Pd12In3Pb (Im-3m)

This crystal was derived from Pd3In (P4/mmm) by replacing 25% of the In by Pb in an ordered pattern.

Structure relaxed by LDA in the program VASP. Relaxed separately: the machine-learned potential MACE-MPA-0 and r2SCAN (VASP).

Computing times, on virtual CPUs of a shared server
Method | k-points | One run
LDA (VASP) | 5×5×5 | 2.1 min on 2 CPUs
r2SCAN (VASP) | 5×5×5 | 3.6 min on 8 CPUs
MACE-MPA-0 | n/a | under 1 s on 1 CPU
One run is the wall time to compute the 16-atom cell from scratch, at fixed geometry with those k-points, plus any analysis of its bands, orbitals and charges, which differs between methods.

The density of states is a broadened average over interpolated bands, and can be 20% or more from the value at the Fermi level itself. The orbitals' densities at the program's own Fermi level add up to more than the LDA density of states. Two such values in three are over 10% too low, and some by half.

The crystal is cubic (Im-3m). Its primitive cell in extended XYZ format, in Å:
16
Lattice="3.9551 3.9551 3.9551 -3.9551 3.9551 -3.9551 -3.9551 3.9551 3.9551" pbc="T T T"
Pd -1.964 5.946 3.955
Pd -1.991 5.919 0
Pd -1.991 1.991 0
Pd -5.919 5.919 0
Pd -1.964 3.955 -1.964
Pd -1.964 3.955 1.964
Pd -1.991 7.91 1.991
Pd 1.964 3.955 1.964
Pd 0 1.991 1.991
Pd -3.955 5.946 1.964
Pd 0 5.919 5.919
Pd 0 5.919 1.991
Pb 0 0 0
In -3.955 3.955 0
In 0 3.955 3.955
In 0 3.955 0

At 0 K, MACE-MPA-0 finds no imaginary vibration at the zone centre. Its LDA energy of mixing from Pd3In and Pd3Pb in the Pm-3m structure is +3 meV/atom.

Property | LDA | MACE-MPA-0 | r2SCAN
Formation energy (eV/atom) | −0.411 | −0.405 | n/a
Volume per atom (Å³) | 15.47 | 17.02 | 16.29
Bulk modulus (GPa) | n/a | 123 | n/a
Density of states within 0.4 eV of E_F (states/eV per atom) | 0.60 | n/a | 0.57

It has no band gap in LDA, and the states at the Fermi level are mainly Pd d.